Relaxed structures: Zr3Ti2Zn

The outermost plane of Ti on both faces of a (110) film of Zr3Ti2Zn was replaced by V, Mn or Hf. The film has 24 atoms in its cell. They relaxed, at the in-plane lattice that an earlier step gave it.

A (110) film of Zr3Ti2Zn, about 9 Å thick, relaxed in PBEsol:
24
Lattice="12.3488 0 0 0 4.2992 0 0 0 19.4492" pbc="T T F"
Zr 0 2.15 6.48
Zr 4.193 2.15 6.514
Zr 8.156 2.15 6.514
Zn 6.174 0 6.621
Ti 2.114 0 6.728
Ti 10.235 0 6.728
Ti 2.056 2.15 8.531
Ti 10.293 2.15 8.531
Zr 0 0 8.644
Zr 4.173 0 8.642
Zr 8.176 0 8.642
Zn 6.174 2.15 8.589
Zr 0 2.15 10.805
Zr 4.173 2.15 10.807
Zr 8.176 2.15 10.807
Ti 2.056 0 10.919
Zn 6.174 0 10.861
Ti 10.293 0 10.919
Ti 2.114 2.15 12.721
Ti 10.235 2.15 12.721
Zn 6.174 2.15 12.828
Zr 4.193 0 12.935
Zr 8.156 0 12.935
Zr 0 0 12.969

A (110) film of Zr3Ti2Zn, about 9 Å thick, relaxed in r2SCAN:
24
Lattice="12.3488 0 0 0 4.2992 0 0 0 19.4492" pbc="T T F"
Zr 0 2.15 6.394
Zr 4.194 2.15 6.393
Zr 8.155 2.15 6.393
Zn 6.174 0 6.527
Ti 2.112 0 6.67
Ti 10.236 0 6.67
Ti 2.1 2.15 8.49
Zn 6.174 2.15 8.507
Ti 10.249 2.15 8.49
Zr 0 0 8.622
Zr 4.206 0 8.606
Zr 8.143 0 8.606
Zr 0 2.15 10.827
Zr 4.206 2.15 10.843
Zr 8.143 2.15 10.843
Zn 6.174 0 10.942
Ti 2.1 0 10.959
Ti 10.249 0 10.959
Ti 2.112 2.15 12.779
Ti 10.236 2.15 12.779
Zn 6.174 2.15 12.922
Zr 0 0 13.055
Zr 4.194 0 13.056
Zr 8.155 0 13.056

A (110) film of Zr3Ti2Zn, about 9 Å thick, with V for the outermost Ti, relaxed in PBEsol:
24
Lattice="12.3488 0 0 0 4.2992 0 0 0 19.4909" pbc="T T F"
Zr 3.932 2.15 6.476
Zr 8.417 2.15 6.476
Zn 6.174 0 6.56
Zr 0 2.15 6.559
V 2.094 0 7.002
V 10.255 0 7.002
Zn 6.174 2.15 8.402
Zr 4.265 0 8.649
Zr 8.083 0 8.649
Zr 0 0 8.709
Ti 2.068 2.15 8.66
Ti 10.281 2.15 8.66
Ti 2.068 0 10.831
Ti 10.281 0 10.831
Zr 0 2.15 10.782
Zr 4.265 2.15 10.842
Zr 8.083 2.15 10.842
Zn 6.174 0 11.089
V 2.094 2.15 12.489
V 10.255 2.15 12.489
Zr 0 0 12.932
Zn 6.174 2.15 12.931
Zr 3.932 0 13.015
Zr 8.417 0 13.015

A (110) film of Zr3Ti2Zn, about 9 Å thick, with V for the outermost Ti, relaxed in r2SCAN:
24
Lattice="12.3488 0 0 0 4.2992 0 0 0 19.4909" pbc="T T F"
Zr 3.896 2.15 6.344
Zr 8.452 2.15 6.344
Zn 6.174 0 6.476
Zr 0 2.15 6.472
V 2.082 0 6.927
V 10.267 0 6.927
Zn 6.174 2.15 8.254
Zr 4.282 0 8.619
Zr 8.067 0 8.619
Ti 2.112 2.15 8.632
Ti 10.237 2.15 8.632
Zr 0 0 8.693
Zr 0 2.15 10.797
Ti 2.112 0 10.859
Ti 10.237 0 10.859
Zr 4.282 2.15 10.872
Zr 8.067 2.15 10.872
Zn 6.174 0 11.236
V 2.082 2.15 12.564
V 10.267 2.15 12.564
Zr 0 0 13.019
Zn 6.174 2.15 13.015
Zr 3.896 0 13.147
Zr 8.452 0 13.147

A (110) film of Zr3Ti2Zn, about 9 Å thick, with Mn for the outermost Ti, relaxed in PBEsol:
24
Lattice="12.3488 0 0 0 4.2992 0 0 0 19.4909" pbc="T T F"
Zn 6.174 0 6.363
Zr 3.626 2.15 6.473
Zr 8.723 2.15 6.473
Zr 0 2.15 6.683
Mn 2.275 0 7.508
Mn 10.074 0 7.508
Zn 6.174 2.15 7.917
Zr 4.438 0 8.644
Zr 7.91 0 8.644
Zr 0 0 8.704
Ti 2.148 2.15 8.824
Ti 10.2 2.15 8.824
Ti 2.148 0 10.667
Ti 10.2 0 10.667
Zr 0 2.15 10.787
Zr 4.438 2.15 10.847
Zr 7.91 2.15 10.847
Zn 6.174 0 11.573
Mn 2.275 2.15 11.983
Mn 10.074 2.15 11.983
Zr 0 0 12.808
Zr 3.626 0 13.018
Zr 8.723 0 13.018
Zn 6.174 2.15 13.128

A (110) film of Zr3Ti2Zn, about 9 Å thick, with Mn for the outermost Ti, relaxed in r2SCAN:
24
Lattice="12.3488 0 0 0 4.2992 0 0 0 19.4909" pbc="T T F"
Zn 6.174 0 6.306
Zr 3.574 2.15 6.348
Zr 8.775 2.15 6.348
Zr 0 2.15 6.582
Mn 2.277 0 7.384
Mn 10.072 0 7.384
Zn 6.174 2.15 7.817
Zr 4.426 0 8.606
Zr 7.923 0 8.606
Zr 0 0 8.684
Ti 2.155 2.15 8.779
Ti 10.194 2.15 8.779
Ti 2.155 0 10.712
Ti 10.194 0 10.712
Zr 0 2.15 10.807
Zr 4.426 2.15 10.885
Zr 7.923 2.15 10.885
Zn 6.174 0 11.674
Mn 2.277 2.15 12.107
Mn 10.072 2.15 12.107
Zr 0 0 12.909
Zr 3.574 0 13.143
Zr 8.775 0 13.143
Zn 6.174 2.15 13.185

A (110) film of Zr3Ti2Zn, about 9 Å thick, with Hf for the outermost Ti, spin-polarized, relaxed in PBEsol:
24
Lattice="12.3488 0 0 0 4.2992 0 0 0 19.4909" pbc="T T F"
Zr 0 2.15 6.487
Zr 4.302 2.15 6.494
Zr 8.047 2.15 6.494
Hf 2.144 0 6.584
Zn 6.174 0 6.596
Hf 10.205 0 6.584
Ti 2.087 2.15 8.551
Zn 6.174 2.15 8.641
Ti 10.262 2.15 8.551
Zr 0 0 8.673
Zr 4.198 0 8.665
Zr 8.151 0 8.665
Zn 6.174 0 10.85
Zr 0 2.15 10.818
Zr 4.198 2.15 10.826
Zr 8.151 2.15 10.826
Ti 2.087 0 10.94
Ti 10.262 0 10.94
Hf 2.144 2.15 12.907
Zn 6.174 2.15 12.895
Hf 10.205 2.15 12.907
Zr 0 0 13.004
Zr 4.302 0 12.997
Zr 8.047 0 12.997

A (110) film of Zr3Ti2Zn, about 9 Å thick, with Hf for the outermost Ti, spin-polarized, relaxed in r2SCAN (doubtful):
24
Lattice="12.3488 0 0 0 4.2992 0 0 0 19.4909" pbc="T T F"
Zr 4.327 2.15 6.349
Zr 8.022 2.15 6.349
Hf 2.166 0 6.526
Zn 6.174 0 6.499
Hf 10.183 0 6.526
Zr 0 2.15 6.451
Ti 2.139 2.15 8.539
Ti 10.21 2.15 8.539
Zr 4.243 0 8.635
Zr 8.106 0 8.635
Zn 6.174 2.15 8.571
Zr 0 0 8.668
Zr 0 2.15 10.822
Zn 6.174 0 10.92
Zr 4.243 2.15 10.856
Zr 8.106 2.15 10.856
Ti 2.139 0 10.952
Ti 10.21 0 10.952
Zr 0 0 13.04
Hf 2.166 2.15 12.965
Zn 6.174 2.15 12.992
Hf 10.183 2.15 12.965
Zr 4.327 0 13.142
Zr 8.022 0 13.142
